Relaxed structures: HgBa2CuO4

One point defect at a time was put into HgBa2CuO4: Hg-on-Ba antisite; Hg vacancy; Li interstitial. The perfect cell has 32 atoms. Its lattice was held, and the atoms relaxed.

A neutral Hg-on-Ba antisite in HgBa2CuO4 (P4/mmm), 32-atom cell, relaxed in r2SCAN (VASP):
{"group": "I4mm", "cell": {"a": 7.774, "c": 19.317}, "sites": [["Ba", "2a", 0, 0, 0.0991], ["Ba", "2a", 0, 0, 0.401], ["Ba", "2a", 0, 0, 0.9022], ["Ba", "4b", 0, 0.5, 0.1013], ["Ba", "4b", 0, 0.5, 0.4026], ["Cu", "8c", 0.2495, 0.2495, 0.0028], ["Hg", "2a", 0, 0, 0.5788], ["Hg", "8c", 0.2498, 0.2498, 0.7491], ["O", "8c", 0.2472, 0.2472, 0.1458], ["O", "8c", 0.2497, 0.2497, 0.3529], ["O", "8d", 0, 0.2489, 0.502], ["O", "8d", 0, 0.2509, 0.0004]]}

A neutral Hg-on-Ba antisite in HgBa2CuO4 (P4/mmm), 32-atom cell, relaxed in PBEsol (VASP):
{"group": "I4mm", "cell": {"a": 7.716, "c": 19.097}, "sites": [["Ba", "2a", 0, 0, 0.099], ["Ba", "2a", 0, 0, 0.4016], ["Ba", "2a", 0, 0, 0.902], ["Ba", "4b", 0, 0.5, 0.1012], ["Ba", "4b", 0, 0.5, 0.4023], ["Cu", "8c", 0.2497, 0.2497, 0.0029], ["Hg", "2a", 0, 0, 0.581], ["Hg", "8c", 0.2494, 0.2494, 0.7489], ["O", "8c", 0.2483, 0.2483, 0.1447], ["O", "8c", 0.25, 0.25, 0.8536], ["O", "8d", 0, 0.2494, 0.5017], ["O", "8d", 0, 0.2507, 0.0005]]}

A neutral Hg vacancy in HgBa2CuO4 (P4/mmm), 32-atom cell, relaxed in r2SCAN (VASP):
{"group": "I4/mmm", "cell": {"a": 7.774, "c": 19.317}, "sites": [["Ba", "16m", 0.2488, 0.2488, 0.1507], ["Cu", "4d", 0, 0.5, 0.25], ["Cu", "4e", 0, 0, 0.2387], ["Hg", "2b", 0, 0, 0.5], ["Hg", "4c", 0, 0.5, 0], ["O", "4e", 0, 0, 0.1369], ["O", "4e", 0, 0, 0.3969], ["O", "8g", 0, 0.5, 0.1031], ["O", "16n", 0, 0.2557, 0.251]]}

A neutral Hg vacancy in HgBa2CuO4 (P4/mmm), 32-atom cell, relaxed in PBEsol (VASP):
{"group": "I4/mmm", "cell": {"a": 7.716, "c": 19.097}, "sites": [["Ba", "16m", 0.2489, 0.2489, 0.1507], ["Cu", "4d", 0, 0.5, 0.25], ["Cu", "4e", 0, 0, 0.2382], ["Hg", "2b", 0, 0, 0.5], ["Hg", "4c", 0, 0.5, 0], ["O", "4e", 0, 0, 0.1364], ["O", "4e", 0, 0, 0.3961], ["O", "8g", 0, 0.5, 0.104], ["O", "16n", 0, 0.255, 0.2511]]}

A neutral Li interstitial in HgBa2CuO4 (P4/mmm), 32-atom cell, relaxed in r2SCAN (VASP):
{"group": "Fmm2", "cell": {"a": 10.995, "b": 19.317, "c": 10.995}, "sites": [["Ba", "8c", 0, 0.1485, 0.2512], ["Ba", "8c", 0, 0.1534, 0.7449], ["Ba", "16e", 0.2426, 0.1478, 0.0007], ["Cu", "8b", 0.25, 0.25, 0.25], ["Cu", "8c", 0, 0.2494, 0.4994], ["Hg", "4a", 0, 0, 0.5071], ["Hg", "4a", 0, 0, 0.8613], ["Hg", "8d", 0.2489, 0, 0.2491], ["Li", "4a", 0, 0, 0.0851], ["O", "8c", 0, 0.0892, 0.026], ["O", "8c", 0, 0.1039, 0.5021], ["O", "16e", 0.1254, 0.2494, 0.8753], ["O", "16e", 0.1257, 0.25, 0.6239], ["O", "16e", 0.2465, 0.1046, 0.2504]]}

A neutral Li interstitial in HgBa2CuO4 (P4/mmm), 32-atom cell, relaxed in PBEsol (VASP):
{"group": "Fmm2", "cell": {"a": 10.912, "b": 19.097, "c": 10.912}, "sites": [["Ba", "8c", 0, 0.1491, 0.2508], ["Ba", "8c", 0, 0.1531, 0.744], ["Ba", "16e", 0.2431, 0.1481, 0.0002], ["Cu", "8b", 0.25, 0.25, 0.2494], ["Cu", "8c", 0, 0.2494, 0.4988], ["Hg", "4a", 0, 0, 0.5071], ["Hg", "4a", 0, 0, 0.8673], ["Hg", "8d", 0.2476, 0, 0.7496], ["Li", "4a", 0, 0, 0.0919], ["O", "8c", 0, 0.0892, 0.0261], ["O", "8c", 0, 0.1048, 0.5016], ["O", "16e", 0.1254, 0.2493, 0.8748], ["O", "16e", 0.1257, 0.2499, 0.1232], ["O", "16e", 0.2473, 0.1055, 0.25]]}
